Trigonal Sc2Al5BN8 from first principles

This crystal was modelled from In2Al5BN8 (P3m1; itself made from AlN by substitution) by replacing In by Sc.

We optimised the atoms and lattice with plane-wave PBE in VASP, keeping the symmetry. For comparison we relaxed it with the machine-learned potential MACE-MPA-0.

Computing times, on virtual CPUs of a shared server
Method | k-points | One run
PBE (VASP) | 10×10×1 | 2.3 min on 1 CPU
MACE-MPA-0 | n/a | under 1 s on 1 CPU
One run is the wall time to compute the 16-atom cell from scratch, at fixed geometry with those k-points, plus any analysis of its bands, orbitals and charges, which differs between methods.

A machine-learned potential finds that this structure, once disturbed, distorts and gains at least 103 meV per atom.

The crystal is trigonal, P3m1 (No. 156), with a = 3.168 Å, c = 20.341 Å. Its sites are B 1b (1/3, 2/3, 0.1395); N 1b (1/3, 2/3, 0.2132), 1a (0, 0, 0.1158), 1b (1/3, 2/3, 0.4543), 1a (0, 0, 0.3324), 1b (1/3, 2/3, 0.7245), 1a (0, 0, 0.6011), 1b (1/3, 2/3, 0.9686), 1a (0, 0, 0.8469); Al 1a (0, 0, 0.2382), 1b (1/3, 2/3, 0.3613), 1b (1/3, 2/3, 0.6306), 1a (0, 0, 0.7531), 1b (1/3, 2/3, 0.8756); Sc 1a (0, 0, 0.4951), 1a (0, 0, 0.0096). Sc has 4 N at 2.01 to 2.16 Å; Al has 4 N at 1.89 to 1.93 Å; B has 4 N at 1.50 to 1.89 Å.

At 0 K, MACE-MPA-0 finds it unstable, with imaginary vibration at the zone centre (down to 58i cm⁻¹).

Property | Method and value
Band gap (eV) | PBE gives 2.71
Formation energy (eV/atom) | PBE gives −1.219, MACE-MPA-0 gives −1.282
Volume per atom (Å³) | PBE gives 11.05, MACE-MPA-0 gives 11.02
Harmonic-mean hole mass (m_e) | PBE gives 1.74

In PBE the gap is direct; the valence edge is mainly N p; the conduction edge is mainly Sc d.